Relaxed structures: In3AsSb2

In In3AsSb2, every As atom was replaced by N or P. Each began in the structure of In3AsSb2, and the atoms and the lattice relaxed within its symmetry.

In3NSb2 (I-4m2), relaxed in PBE (Quantum ESPRESSO):
{"group": "I-4m2", "cell": {"a": 4.28, "c": 18.478}, "sites": [["In", "2b", 0, 0, 0.5], ["In", "4e", 0, 0, 0.1978], ["N", "2d", 0, 0.5, 0.75], ["Sb", "4f", 0, 0.5, 0.0974]]}

In3PSb2 (I-4m2), held on the lattice of In3AsSb2, relaxed in PBE (Quantum ESPRESSO):
{"group": "I-4m2", "cell": {"a": 4.592, "c": 19.384}, "sites": [["In", "2b", 0, 0, 0.5], ["In", "4e", 0, 0, 0.1776], ["P", "2d", 0, 0.5, 0.75], ["Sb", "4f", 0, 0.5, 0.0887]]}
